Relaxed structures: Cr2TaNbC4

The Cr and Nb atoms of Cr2TaNbC4 were arranged in different patterns on the sites that they share. All patterns used one cell of 16 atoms with 6 of these sites, and the atoms and the lattice relaxed.

Cr2TaNbC4 (Imma), Imma order with 62% unlike pairs, spin-polarized, not the ground state, relaxed in PBEsol:
{"group": "Imma", "cell": {"a": 6.107, "b": 8.577, "c": 6.006}, "sites": [["C", "4e", 0, 0.25, 0.0128], ["C", "4e", 0, 0.25, 0.4882], ["C", "8g", 0.25, 0.0061, 0.25], ["Cr", "4a", 0, 0, 0], ["Cr", "4c", 0.25, 0.25, 0.25], ["Nb", "4b", 0, 0, 0.5], ["Ta", "4d", 0.25, 0.25, 0.75]]}

Cr2TaNbC4 (Cmmm), spin-polarized, relaxed in r2SCAN:
{"group": "Cmmm", "cell": {"a": 6.193, "b": 8.666, "c": 3.096}, "sites": [["C", "4h", 0.2482, 0, 0.5], ["C", "4i", 0, 0.2494, 0], ["Cr", "4f", 0.25, 0.25, 0.5], ["Nb", "2b", 0, 0.5, 0], ["Ta", "2a", 0, 0, 0]]}

Cr2TaNbC4 (Cmmm), spin-polarized, relaxed in PBEsol:
{"group": "Cmmm", "cell": {"a": 6.101, "b": 8.562, "c": 3.051}, "sites": [["C", "4h", 0.2488, 0, 0.5], ["C", "4i", 0, 0.2496, 0], ["Cr", "4f", 0.25, 0.25, 0.5], ["Nb", "2b", 0, 0.5, 0], ["Ta", "2a", 0, 0, 0]]}

Cr2TaNbC4 (Imma), Imma order with 46% unlike pairs, spin-polarized, relaxed in r2SCAN:
{"group": "Imma", "cell": {"a": 6.139, "b": 6.139, "c": 8.683}, "sites": [["C", "8h", 0, 0.0086, 0.2534], ["C", "8i", 0.2436, 0.25, 0.4959], ["Cr", "4b", 0, 0, 0.5], ["Cr", "4c", 0.25, 0.25, 0.25], ["Nb", "4d", 0.25, 0.25, 0.75], ["Ta", "4a", 0, 0, 0]]}

Cr2TaNbC4 (Imma), Imma order with 46% unlike pairs, spin-polarized, relaxed in PBEsol:
{"group": "Imma", "cell": {"a": 6.034, "b": 6.039, "c": 8.536}, "sites": [["C", "8h", 0, 0.0143, 0.2565], ["C", "8i", 0.2374, 0.25, 0.493], ["Cr", "4b", 0, 0, 0.5], ["Cr", "4c", 0.25, 0.25, 0.25], ["Nb", "4d", 0.25, 0.25, 0.75], ["Ta", "4a", 0, 0, 0]]}
